Sc4Ir2Rh (R-3m)

The starting structure is a calculated one from the Alexandria database (agm005984262).

Structure relaxed by r2SCAN in our DFT code. Relaxed separately: PBEsol (our DFT code) and the machine-learned potential PET-OMat-S.

Computing times, on virtual CPUs of a shared AMD EPYC server
Method | k-points | One run
r2SCAN (our DFT code) | 10×10×10 | 74 s on 1 CPU
r2SCAN (VASP) | 10×10×10 | not given
PBEsol (our DFT code) | 10×10×10 | 52 s on 1 CPU
OFR2 (VASP) | 10×10×10 | not given
r2SCAN+D3(BJ)-ATM+SOC (our DFT code) | 10×10×10 | 1.8 min on 2 CPUs
HSE06 (our DFT code) | 10×10×10 | 46 s on 16 CPUs
HSE12s (our DFT code) | 10×10×10 | 49 s on 16 CPUs
PET-OMat-S | n/a | under 1 s on 1 CPU
PBEsol+DMFT (w2dynamics) | 10×10×10 | not given
One run is the wall time to compute the 7-atom cell from scratch, at fixed geometry with those k-points, plus any analysis of its bands, orbitals and charges, which differs between methods. DMFT's k-points and times are for primitive cells, which can have fewer atoms, and one run covers its bands and all the iterations of its loop.

The density of states is a broadened average over interpolated bands, and can be 20% or more from the value at the Fermi level itself.

data_Sc4Ir2Rh
_symmetry_space_group_name_H-M 'R-3m'
_symmetry_Int_Tables_number 166
_cell_length_a 4.515
_cell_length_b 4.515
_cell_length_c 22.083
_cell_angle_alpha 90
_cell_angle_beta 90
_cell_angle_gamma 120
loop_
_atom_site_label
_atom_site_fract_x
_atom_site_fract_y
_atom_site_fract_z
Sc1 0 0 0.1269
Sc2 0 0 0.3779
Rh1 0 0 0
Ir1 0 0 0.2512

At 0 K, PBEsol finds no imaginary vibration at the zone centre.

Property | r2SCAN | PBEsol | PET-OMat-S
Formation energy (eV/atom) | −1.015 | −0.893 | −0.919
Volume per atom (Å³) | 18.56 | 18.14 | 18.89
Bulk modulus (GPa) | n/a | 134 | 124
Density of states at E_F (states/eV per atom) | 0.56 | 0.55 | n/a
Shear modulus (GPa) | n/a | 50 | 41
Debye temperature from elasticity (K) | n/a | 305 | 279
Highest phonon at Γ (cm⁻¹) | n/a | 276 | 262

It has no band gap in r2SCAN. It has none in HSE06 or HSE12s either. Dynamical mean-field theory (PBEsol+DMFT in w2dynamics; U = 4.5 eV and J = 0.67 eV on Rh d) describes the paramagnet at 600 K. Such results depend on U and J. The paramagnet is a Fermi liquid. It has a mass enhancement of 1.0 and no large unscreened d moment.